Tetragonal Hf2ZrAlC4 from first principles

This crystal was built from Hf2ZrTiC4 (I-4m2; itself made from HfC by substitution) by replacing Ti by Al.

Method
The DFT code relaxed the cell in PBEsol, with the DFT code's soft PAW datasets, plane waves to 420 eV, Gaussian smearing of 0.1 eV. A copy was also relaxed with the machine-learned potential PET-OMAD-S and r2SCAN.

Computing times, on virtual CPUs of a shared Intel Xeon (Granite Rapids) server
Method | k-points | One run
PBEsol | 11×11×11 | 2.7 min on 1 CPU
r2SCAN | 11×11×11 | 2.8 min on 2 CPUs
PET-OMAD-S | n/a | under 1 s on 1 CPU
One run is the wall time to compute the 8-atom cell from scratch, at fixed geometry with those k-points, plus any analysis of its bands, orbitals and charges, which differs between methods.

The formation energy's elemental references include diamond-cubic C. The resistivity is only the part that phonons cause in a perfect, ordered crystal, by the Boltzmann equation with harmonic phonons and no thermal expansion. In tests, half of 39 compounds measured 1.2 to 2 times PBEsol's, in part from their defects. A third measured more, carbides often several times as much, and a few somewhat less. Spin-orbit coupling is left out, and can matter with Hf: in tests with Ta, W, Re, Ir and Pt, leaving it out put the resistivity 4 to 36% low. The mean over directions is the inverse of the mean conductivity, and is near a polycrystal's value.

Structure
Tetragonal, I-4m2 (No. 119), with a = 4.573 Å, c = 9.116 Å
C 4e (0, 0, 0.249), 4f (1/2, 0, 0.001)
Al 2b (0, 0, 1/2)
Zr 2c (0, 1/2, 1/4)
Hf 2a (0, 0, 0), 2d (1/2, 0, 1/4)

Properties
Formation energy (eV/atom): PBEsol gives −0.481, PET-OMAD-S gives −0.511, r2SCAN gives −0.598
Volume per atom (Å³): PBEsol gives 11.92, PET-OMAD-S gives 11.92, r2SCAN gives 12.17
Resistivity from phonons at 300 K (mean over directions), in μΩ cm: PBEsol gives 20.4
Bulk modulus (GPa): PBEsol gives 222, PET-OMAD-S gives 220, r2SCAN gives 219

It has no band gap in PBEsol, and the states at the Fermi level are mainly C p.

Stability
At 0 K, PBEsol finds no imaginary vibration in a supercell of 216 atoms.